Relaxed structures: ScBi2FeO6

In ScBi2FeO6, one Fe atom in 4 was replaced by Ti or Cd. All runs used one cell of 40 atoms, in which the atoms and the lattice relaxed.

Cd substituting for Fe in ScBi2FeO6 (R3), 1 in 4, spin-polarized, relaxed in PBE (VASP):
{"group": "R3", "cell": {"a": 11.493, "c": 14.488}, "sites": [["Bi", "3a", 0, 0, 0.0052], ["Bi", "3a", 0, 0, 0.5022], ["Bi", "9b", 0.0027, 0.4938, 0.9994], ["Bi", "9b", 0.1586, 0.3338, 0.8404], ["Cd", "3a", 0, 0, 0.726], ["Fe", "9b", 0.1642, 0.8265, 0.0586], ["O", "9b", 0.0043, 0.2901, 0.956], ["O", "9b", 0.0113, 0.7103, 0.4428], ["O", "9b", 0.0164, 0.8609, 0.609], ["O", "9b", 0.0166, 0.8063, 0.9437], ["O", "9b", 0.0608, 0.1653, 0.1197], ["O", "9b", 0.126, 0.4561, 0.1223], ["O", "9b", 0.1802, 0.1186, 0.2926], ["O", "9b", 0.1806, 0.4698, 0.4484], ["Sc", "3a", 0, 0, 0.2262], ["Sc", "9b", 0.0011, 0.5048, 0.2191]]}
